Crystal record: Eu2Mg7Pr2Ge6 (C2/m)

The starting structure is that of Mg7Pr4Ge6 (C2/m), with the Pr on one of its sites replaced by Eu.

Method
VASP relaxed the atoms and the lattice in PBE+U, with PBE PAW potentials (Mg, Ge_d, Pr_3, Eu), a 520 eV cutoff, Gaussian smearing of 0.1 eV, U = 6 eV on Eu f and 6×6×6 k-points along the computed cell's own vectors. The spins are collinear and spin–orbit coupling is left out, so no moment has an orbital part. An atom's moment is the part within a sphere round it, so the atoms' moments needn't add up to the cell's. In a test, a search of spin orders like the one below ended with antiparallel spins for three in four known antiferromagnets, and with parallel ones for seven in eight ferromagnets.

Computing times, on virtual CPUs of a shared Intel Xeon server
Method | k-points | Work | Runs | Total CPU time
PBE+U (VASP) | 6×6×6 | 1 cell of 17 atoms, relaxed | 3 | 27 h
A total includes any relaxation, mostly from another method's geometry, and further runs for band edges, spin states, other properties or references, whose cells and meshes can differ.

The 4f electrons of Pr are frozen in the core, as in Pr³⁺, so no computed moment includes theirs. By Hund's rules the free ion has 3.2 μB, from spin and orbit together, and a crystal's field can lower that. The PBE+U formation energy is against the pure elements, each relaxed by the same method, and has no fitted corrections. In a test on known compounds, such values lay typically 0.05 eV per atom from measured enthalpies, and over 0.18 in one case of ten. It doesn't show whether the crystal is stable against other compounds.

Results
Net spin moment of the 17-atom cell, without the 4f electrons of Pr: PBE+U gives 14.14 μB
Formation energy: PBE+U gives −0.531 eV/atom
Volume: PBE+U gives 23.79 Å³ per atom

In PBE+U the state given has parallel spins, and no gap or one of under 0.1 eV. Its spins started with sizes of 7 μB on Eu. The crystal was first relaxed from a start with parallel spins, and one other pattern of signs was then tried at that geometry. The first state is the one given. The other had antiparallel spins that cancel, and lay 7 meV per atom of Eu above it. So small a difference leaves the true order open. The relaxation kept the symmetry of the atoms and their starting spins. Any distortions of under 0.02 Å were then averaged out.

Structure
The crystal is monoclinic, C2/m (No. 12), with a = 16.830 Å, b = 4.489 Å, c = 12.559 Å, β = 121.5°. These and the sites are of the conventional cell, and the computed one has 17 atoms.

Element | Site | Position | Spin moment in PBE+U, without the 4f electrons of Pr (μB)
Mg | 4i | 0.0383, 0, 0.1373 | 0.00
Mg | 4i | 0.0561, 0, 0.3893 | 0.00
Mg | 4i | 0.6890, 0, 0.1559 | 0.00
Mg | 2d | 0, 1/2, 1/2 | 0.00
Ge | 4i | 0.1198, 0, 0.6482 | −0.02
Ge | 4i | 0.1493, 0, 0.0244 | −0.01
Ge | 4i | 0.6023, 0, 0.3052 | −0.03
Pr | 4i | 0.3703, 0, 0.1604 | 0.00
Eu | 4i | 0.2659, 0, 0.3889 | 6.74